Relaxed structures: Ir2Co5

Films of Ir2Co5 with (11-20) faces were cut to different thicknesses. Each has the bulk's composition, and bare surfaces. Indices refer to the conventional cell of the ordered crystal (R-3m). On the cubic axes of the simpler crystal in which Co and Ir aren't told apart, (11-20) is of the type {110}. The in-plane lattice was held at the bulk's, and all atoms relaxed.

The (11-20) surface of Ir2Co5 (R-3m), 3.9 Å film, spin-polarized, relaxed in PBEsol:
21
Lattice="14.3287 0 0 -0.4662 4.4522 0 0 0 15.5845" pbc="T T F"
Ir 10.217 0.329 6.557
Ir 3.646 4.123 6.557
Co 1.864 0.922 6.664
Co 7.965 1.566 6.66
Co -0.233 2.226 6.683
Co 5.898 2.886 6.66
Co 11.999 3.531 6.664
Co 0 0 7.792
Co 6.116 0.677 7.792
Co 12.221 1.307 7.792
Ir 3.879 1.896 7.792
Ir 9.983 2.556 7.792
Co 1.642 3.145 7.792
Co 7.747 3.775 7.792
Co 1.864 0.922 8.92
Co 7.965 1.566 8.924
Co -0.233 2.226 8.901
Co 5.898 2.886 8.924
Co 11.999 3.531 8.92
Ir 10.217 0.329 9.028
Ir 3.646 4.123 9.028

The (11-20) surface of Ir2Co5 (R-3m), 5.2 Å film, spin-polarized, relaxed in PBEsol:
28
Lattice="14.3287 0 0 -0.4662 4.4522 0 0 0 16.8768" pbc="T T F"
Ir 10.211 0.318 6.576
Ir 3.652 4.134 6.576
Co 1.841 0.928 6.706
Co 7.948 1.555 6.714
Co 5.915 2.897 6.714
Co 12.022 3.524 6.706
Co -0.233 2.226 6.787
Ir 3.872 1.905 7.618
Ir 9.99 2.547 7.618
Co 0 0 7.782
Co 6.102 0.65 7.772
Co 12.206 1.269 7.755
Co 1.657 3.183 7.755
Co 7.761 3.802 7.772
Co 1.89 0.957 9.122
Co 7.994 1.576 9.104
Co -0.233 2.226 9.095
Co 5.869 2.877 9.104
Co 11.972 3.495 9.122
Ir 10.223 0.321 9.259
Ir 3.639 4.132 9.259
Co 0 0 10.09
Co 6.148 0.671 10.163
Co 12.255 1.298 10.171
Co 1.608 3.154 10.171
Co 7.715 3.781 10.163
Ir 3.885 1.908 10.301
Ir 9.978 2.544 10.301

The (11-20) surface of Ir2Co5 (R-3m), 6.5 Å film, spin-polarized, relaxed in PBEsol:
35
Lattice="14.3287 0 0 -0.4662 4.4522 0 0 0 18.1691" pbc="T T F"
Ir 10.22 0.317 6.54
Ir 3.643 4.135 6.54
Co 1.841 0.923 6.72
Co 7.957 1.567 6.706
Co 5.906 2.886 6.706
Co 12.022 3.529 6.72
Co -0.233 2.226 6.774
Ir 3.875 1.909 7.691
Ir 9.987 2.543 7.691
Co 0 0 7.846
Co 6.12 0.663 7.79
Co 12.228 1.288 7.79
Co 1.634 3.164 7.79
Co 7.743 3.79 7.79
Ir 10.218 0.315 9.085
Co 1.867 0.967 9.085
Co 7.957 1.578 9.085
Co -0.233 2.226 9.085
Co 5.906 2.874 9.085
Co 11.995 3.486 9.085
Ir 3.645 4.137 9.085
Co 0 0 10.323
Co 6.12 0.663 10.379
Co 12.228 1.288 10.379
Co 1.634 3.164 10.379
Co 7.743 3.79 10.379
Ir 3.875 1.909 10.478
Ir 9.987 2.543 10.478
Co 1.841 0.923 11.449
Co -0.233 2.226 11.395
Co 12.022 3.529 11.449
Co 7.957 1.567 11.463
Co 5.906 2.886 11.463
Ir 10.22 0.317 11.629
Ir 3.643 4.135 11.629
